Crystal record: Ba2Pd3 (Immm)

This crystal was modelled from Sr2Pd3 (Immm) by replacing Sr by Ba.

Structure relaxed by PBEsol in a DFT program. Relaxed separately: the hybrid HSE06, the machine-learned potential MACE-MPA-0 and r2SCAN.

Computing times, on virtual CPUs of a shared AMD EPYC server
Method | k-points | One run
PBEsol | 10×10×10 | 64 s on 1 CPU
r2SCAN | 10×10×10 | 72 s on 1 CPU
HSE06 | 8×8×8 | 44 s on 8 CPUs
HISS | 8×8×8 | 42 s on 8 CPUs
MACE-MPA-0 | n/a | under 1 s on 1 CPU
One run is the wall time to compute the 5-atom cell from scratch, at fixed geometry with those k-points, plus any analysis of its bands, orbitals and charges, which differs between methods.

HSE06 tends to make a metal's bands too wide and its moments too large, so a GGA is often nearer to measurement. The density of states is a broadened average over interpolated bands, and can be 20% or more from the value at the Fermi level itself.

The crystal is orthorhombic (Immm). Its primitive cell in extended XYZ format, in Å:
5
Lattice="-2.3639 2.7748 4.634 2.3639 -2.7748 4.634 2.3639 2.7748 -4.634" pbc="T T T"
Ba 0 0 2.826
Ba 0 0 6.442
Pd 2.364 0 0
Pd 0 1.394 0
Pd 0 4.156 0

Property | Method and value
Formation energy (eV/atom) | PBEsol gives −0.536, HSE06 gives −0.691, MACE-MPA-0 gives −0.547, r2SCAN gives −0.598
Volume per atom (Å³) | PBEsol gives 24.32, HSE06 gives 25.65, MACE-MPA-0 gives 26.70, r2SCAN gives 25.41
Bulk modulus (GPa) | PBEsol gives 63, MACE-MPA-0 gives 48, r2SCAN gives 58
Density of states at E_F (states/eV per atom) | PBEsol gives 0.34, HSE06 gives 0.19, r2SCAN gives 0.29
Shear modulus (GPa) | PBEsol gives 21, MACE-MPA-0 gives 19, r2SCAN gives 19
Debye temperature from elasticity (K) | PBEsol gives 185, MACE-MPA-0 gives 178, r2SCAN gives 179
Highest phonon at Γ (cm⁻¹) | PBEsol gives 167, MACE-MPA-0 gives 136, r2SCAN gives 151

It has no band gap in PBEsol, and the states at the Fermi level are mainly Pd d and Pd s. It has none in HSE06 or HISS either.

At 0 K, PBEsol finds no imaginary vibration at the zone centre.